Relaxed structures: Mg2Cd3S5

Films of Mg2Cd3S5 with (11-20) faces were cut to different thicknesses. Each has the bulk's composition, and bare surfaces. Indices refer to the conventional cell of the ordered crystal (R-3m). On the cubic axes of the simpler crystal in which Mg and Cd aren't told apart, (11-20) is of the type {110}. The in-plane lattice was held at the bulk's, and all atoms relaxed.

Mg2Cd3S5 (R-3m), relaxed in r2SCAN+D4:
{"group": "R-3m", "cell": {"a": 3.774, "c": 46.292}, "sites": [["Cd", "3a", 0, 0, 0], ["Cd", "6c", 0, 0, 0.201], ["Mg", "6c", 0, 0, 0.3995], ["S", "3b", 0, 0, 0.5], ["S", "6c", 0, 0, 0.0975], ["S", "6c", 0, 0, 0.2986]]}

The (11-20) surface of Mg2Cd3S5 (R-3m), 3.8 Å film, relaxed in r2SCAN:
20
Lattice="15.6461 0.0058 0 -0.9202 6.4988 0 0 0 14.8814" pbc="T T F"
S 7.823 0.003 6.356
S 1.462 1.257 6.365
S 10.711 2.52 6.365
S 4.014 3.985 6.365
S 13.263 5.247 6.365
Cd 5.928 1.993 6.931
Cd 8.798 4.511 6.931
Mg 12.448 0.634 7.021
Cd -0.46 3.249 6.951
Mg 2.278 5.871 7.021
Cd 0 0 7.93
Mg 2.738 2.621 7.86
Mg 11.988 3.883 7.86
Cd 9.258 1.262 7.951
Cd 5.468 5.242 7.951
S 4.474 0.736 8.517
S 13.724 1.998 8.517
S 7.363 3.252 8.525
S 1.002 4.507 8.517
S 10.251 5.769 8.517

The (11-20) surface of Mg2Cd3S5 (R-3m), 3.8 Å film, relaxed in PBEsol:
20
Lattice="15.4953 -0.0001 0 -0.9138 6.4534 0 0 0 14.8814" pbc="T T F"
S 7.748 0 6.36
S 1.433 1.277 6.353
S 10.597 2.529 6.358
S 3.984 3.925 6.358
S 13.149 5.176 6.353
Cd 5.864 1.972 6.942
Cd 8.717 4.482 6.942
Mg 12.331 0.627 6.993
Cd -0.457 3.227 6.97
Mg 2.25 5.827 6.993
Cd 0 0 7.912
Cd 9.174 1.255 7.939
Mg 2.707 2.6 7.888
Mg 11.874 3.853 7.888
Cd 5.407 5.198 7.939
S 4.441 0.698 8.523
S 13.606 1.95 8.528
S 7.291 3.227 8.522
S 0.976 4.504 8.528
S 10.14 5.755 8.523

The (11-20) surface of Mg2Cd3S5 (R-3m), 3.8 Å film, relaxed in r2SCAN+D4:
20
Lattice="15.5774 0.0045 0 -0.9167 6.4741 0 0 0 14.8814" pbc="T T F"
S 7.789 0.002 6.351
S 1.454 1.254 6.36
S 10.661 2.51 6.361
S 4 3.969 6.361
S 13.207 5.225 6.36
Cd 5.902 1.988 6.92
Cd -0.458 3.237 6.939
Cd 8.759 4.491 6.92
Mg 12.393 0.63 7.017
Mg 2.268 5.848 7.017
Cd 0 0 7.942
Mg 2.726 2.611 7.864
Mg 11.934 3.867 7.864
Cd 9.217 1.254 7.962
Cd 5.444 5.225 7.962
S 4.458 0.732 8.521
S 13.665 1.988 8.521
S 7.33 3.239 8.53
S 0.995 4.491 8.521
S 10.203 5.747 8.521

The (11-20) surface of Mg2Cd3S5 (R-3m), 5.6 Å film, relaxed in r2SCAN:
30
Lattice="15.6461 0.0058 0 -0.9202 6.4988 0 0 0 16.7629" pbc="T T F"
S 7.823 0.003 6.473
S 1.38 1.354 6.504
S 10.658 2.602 6.492
S 4.068 3.903 6.492
S 13.346 5.151 6.504
Cd 5.941 2.019 6.561
Cd -0.46 3.249 6.569
Cd 8.785 4.485 6.561
Mg 12.426 0.645 6.739
Mg 2.299 5.86 6.739
Cd 0 0 8.381
S 4.481 0.707 8.381
Cd 9.225 1.29 8.381
S 13.702 1.953 8.381
Mg 2.732 2.622 8.381
S 7.363 3.252 8.381
Mg 11.994 3.883 8.381
S 1.024 4.551 8.381
Cd 5.501 5.215 8.381
S 10.245 5.798 8.381
Mg 12.426 0.645 10.024
Mg 2.299 5.86 10.024
Cd 5.941 2.019 10.201
Cd -0.46 3.249 10.194
Cd 8.785 4.485 10.201
S 7.823 0.003 10.289
S 1.38 1.354 10.259
S 10.658 2.602 10.271
S 4.068 3.903 10.271
S 13.346 5.151 10.259

The (11-20) surface of Mg2Cd3S5 (R-3m), 5.6 Å film, relaxed in PBEsol:
30
Lattice="15.4953 -0.0001 0 -0.9138 6.4534 0 0 0 16.7629" pbc="T T F"
S 7.748 0 6.503
S 1.357 1.348 6.515
S 10.545 2.591 6.496
S 4.037 3.863 6.496
S 13.225 5.105 6.515
Cd 5.895 1.994 6.568
Cd -0.457 3.227 6.584
Cd 8.687 4.459 6.568
Mg 12.305 0.632 6.725
Mg 2.277 5.821 6.725
Cd 0 0 8.381
S 4.452 0.697 8.381
Cd 9.146 1.29 8.381
S 13.575 1.932 8.381
Mg 2.711 2.602 8.381
S 7.291 3.227 8.381
Mg 11.871 3.851 8.381
S 1.006 4.521 8.381
Cd 5.436 5.163 8.381
S 10.129 5.756 8.381
Mg 12.305 0.632 10.038
Mg 2.277 5.821 10.038
S 1.357 1.348 10.248
Cd 5.895 1.994 10.195
Cd -0.457 3.227 10.179
Cd 8.687 4.459 10.195
S 13.225 5.105 10.248
S 7.748 0 10.259
S 10.545 2.591 10.266
S 4.037 3.863 10.266

The (11-20) surface of Mg2Cd3S5 (R-3m), 5.6 Å film, relaxed in r2SCAN+D4:
30
Lattice="15.5774 0.0045 0 -0.9167 6.4741 0 0 0 16.7629" pbc="T T F"
S 7.789 0.002 6.47
S 1.38 1.344 6.502
S 10.614 2.587 6.489
S 4.046 3.891 6.489
S 13.281 5.135 6.502
Cd 5.916 2.01 6.557
Cd -0.458 3.237 6.568
Cd 8.745 4.468 6.557
Mg 12.375 0.636 6.736
Mg 2.285 5.842 6.736
Cd 0 0 8.381
S 4.464 0.705 8.381
Cd 9.186 1.283 8.381
S 13.644 1.948 8.381
Mg 2.724 2.613 8.381
S 7.33 3.239 8.381
Mg 11.937 3.866 8.381
S 1.017 4.53 8.381
Cd 5.474 5.196 8.381
S 10.196 5.774 8.381
Mg 12.375 0.636 10.027
Mg 2.285 5.842 10.027
Cd 5.916 2.01 10.206
Cd -0.458 3.237 10.195
Cd 8.745 4.468 10.206
S 7.789 0.002 10.292
S 1.38 1.344 10.261
S 10.614 2.587 10.274
S 4.046 3.891 10.274
S 13.281 5.135 10.261

The (11-20) surface of Mg2Cd3S5 (R-3m), 7.5 Å film, relaxed in r2SCAN:
40
Lattice="15.6461 0.0058 0 -0.9202 6.4988 0 0 0 18.6443" pbc="T T F"
S 7.823 0.003 6.343
S 1.432 1.317 6.404
S 10.695 2.584 6.405
S 4.031 3.921 6.405
S 13.293 5.188 6.404
Cd 5.923 2.004 6.71
Cd -0.46 3.249 6.728
Cd 8.803 4.501 6.71
Mg 12.446 0.644 6.862
Mg 2.28 5.861 6.862
Cd 0 0 8.069
Cd 9.231 1.282 8.068
Mg 2.738 2.611 8.091
Mg 11.988 3.894 8.091
Cd 5.495 5.222 8.068
S 4.504 0.702 8.4
S 13.738 1.98 8.42
S 7.363 3.252 8.413
S 0.987 4.525 8.42
S 10.222 5.803 8.4
S 7.823 0.003 10.231
S 1.447 1.276 10.225
S 10.682 2.554 10.245
S 4.044 3.951 10.245
S 13.278 5.229 10.225
Mg 12.448 0.644 10.553
Cd 5.955 1.973 10.577
Cd -0.46 3.249 10.576
Cd 8.771 4.532 10.577
Mg 2.278 5.86 10.553
Mg 2.74 2.611 11.782
Mg 11.986 3.893 11.782
Cd 0 0 11.916
Cd 9.263 1.251 11.935
Cd 5.463 5.253 11.935
S 4.491 0.671 12.239
S 13.753 1.938 12.24
S 0.972 4.566 12.24
S 10.235 5.833 12.239
S 7.363 3.252 12.301

The (11-20) surface of Mg2Cd3S5 (R-3m), 7.5 Å film, relaxed in PBEsol:
40
Lattice="15.4953 -0.0001 0 -0.9138 6.4534 0 0 0 18.6443" pbc="T T F"
S 7.748 0 6.376
S 1.404 1.333 6.415
S 10.58 2.584 6.419
S 4.001 3.869 6.419
S 13.177 5.12 6.415
Cd 5.872 1.986 6.739
Cd 8.71 4.468 6.739
Cd -0.457 3.227 6.758
Mg 12.326 0.637 6.86
Mg 2.256 5.816 6.86
Cd 0 0 8.062
Cd 9.145 1.281 8.077
Mg 2.71 2.592 8.129
Mg 11.872 3.862 8.129
Cd 5.436 5.173 8.077
S 4.471 0.68 8.422
S 13.615 1.944 8.447
S 7.291 3.227 8.441
S 0.966 4.51 8.447
S 10.11 5.773 8.422
S 7.748 0 10.204
S 1.423 1.283 10.197
S 10.567 2.546 10.222
S 4.014 3.907 10.222
S 13.158 5.17 10.197
Mg 12.329 0.635 10.515
Mg 2.253 5.818 10.515
Cd 5.893 1.946 10.568
Cd -0.457 3.227 10.583
Cd 8.688 4.507 10.568
Mg 2.713 2.589 11.784
Mg 11.869 3.864 11.784
Cd 0 0 11.886
Cd 9.167 1.241 11.905
Cd 5.415 5.212 11.905
S 4.458 0.643 12.226
S 13.634 1.893 12.23
S 0.947 4.56 12.23
S 10.123 5.811 12.226
S 7.291 3.227 12.268

The (11-20) surface of Mg2Cd3S5 (R-3m), 7.5 Å film, relaxed in r2SCAN+D4:
40
Lattice="15.5774 0.0045 0 -0.9167 6.4741 0 0 0 18.6443" pbc="T T F"
S 7.789 0.002 6.345
S 1.427 1.313 6.409
S 10.648 2.574 6.409
S 4.013 3.904 6.409
S 13.233 5.166 6.409
Cd 5.898 1.995 6.707
Cd -0.458 3.237 6.728
Cd 8.762 4.484 6.707
Mg 12.392 0.639 6.86
Mg 2.269 5.84 6.86
Cd 0 0 8.082
Cd 9.19 1.276 8.08
Mg 2.727 2.601 8.106
Mg 11.933 3.877 8.106
Cd 5.47 5.203 8.08
S 4.486 0.697 8.407
S 13.677 1.969 8.427
S 7.33 3.239 8.42
S 0.983 4.509 8.427
S 10.175 5.781 8.407
S 7.789 0.002 10.224
S 1.442 1.272 10.217
S 10.633 2.544 10.237
S 4.027 3.934 10.237
S 13.219 5.206 10.217
Mg 12.392 0.64 10.539
Mg 2.269 5.838 10.539
Cd 5.929 1.965 10.564
Cd -0.458 3.237 10.563
Cd 8.732 4.513 10.564
Mg 2.727 2.602 11.784
Mg 11.934 3.876 11.784
Cd 0 0 11.916
Cd 9.221 1.247 11.937
Cd 5.44 5.232 11.937
S 4.471 0.667 12.235
S 13.692 1.928 12.235
S 0.969 4.55 12.235
S 10.19 5.811 12.235
S 7.33 3.239 12.299
